Relaxed structures: Bi2Sb2SeS3Te2

In a sheet of Bi2Sb2SeS3Te2, every Sb atom was replaced by P, Sc, Ga or As. Each began in the structure of Bi2Sb2SeS3Te2, and the atoms and the in-plane lattice relaxed within its symmetry.

A sheet of Bi2P2SeS3Te2, unstable to distortion according to a learned potential, relaxed in PBE (VASP):
10
Lattice="0 -7.1015 0 3.9327 0 0 0 0 19.8163" pbc="T T F"
S 1.966 -6.286 6.41
S 0 -1.901 6.603
P 1.966 -1.01 7.55
Bi 0 -4.901 7.94
Te 1.966 -3.402 9.828
Te 0 -7.097 9.917
P 1.966 -6.122 11.796
Bi 0 -2.568 12.04
S 1.966 -0.734 13.114
Se 0 -5.037 13.271

A sheet of Bi2Sc2SeS3Te2, relaxed in PBE (VASP):
10
Lattice="0 -7.1506 0 4.0725 0 0 0 0 20.16" pbc="T T F"
S 2.036 -6.19 6.644
S 0 -2.226 6.855
Bi 0 -4.828 7.868
Sc 2.036 -1.213 7.944
Te 0 -7.14 9.983
Te 2.036 -3.575 10.009
Sc 2.036 -5.961 11.998
Bi 0 -2.339 12.15
S 2.036 -0.945 13.342
Se 0 -4.913 13.363

A sheet of Bi2Ga2SeS3Te2, unstable to distortion according to a learned potential, relaxed in PBE (VASP):
10
Lattice="0 -6.6069 0 3.9421 0 0 0 0 20.0192" pbc="T T F"
S 0 -2.49 5.935
S 1.971 -5.894 6.351
Ga 1.971 -1.496 6.858
Bi 0 -4.598 7.836
Te 1.971 -2.594 9.307
Te 0 -5.932 10.729
Bi 0 -2.188 12.068
Ga 1.971 -5.558 12.76
S 1.971 -1.169 13.617
Se 0 -4.419 14.004

A sheet of Bi2As2SeS3Te2, unstable to distortion according to a learned potential, relaxed in PBE (VASP):
10
Lattice="0 -7.0212 0 4.0275 0 0 0 0 19.9741" pbc="T T F"
S 2.014 -6.144 6.486
S 0 -2.076 6.618
Bi 0 -4.686 7.783
As 2.014 -1.102 7.845
Te 0 -7.012 9.895
Te 2.014 -3.527 9.914
As 2.014 -5.932 11.958
Bi 0 -2.308 12.018
S 2.014 -0.898 13.335
Se 0 -4.93 13.392

A sheet of Bi2As2SeS3Te2, held on the lattice of Bi2Sb2SeS3Te2, relaxed in PBE (VASP):
10
Lattice="0 -7.1854 0 4.1453 0 0 0 0 20.1116" pbc="T T F"
S 2.073 -6.304 6.671
S 0 -2.16 6.756
Bi 0 -4.645 7.913
As 2.073 -1.038 7.944
Te 2.073 -3.727 10.039
Te 0 -0.042 9.968
As 2.073 -6.053 11.996
Bi 0 -2.263 12.097
Se 0 -5.124 13.367
S 2.073 -0.978 13.372
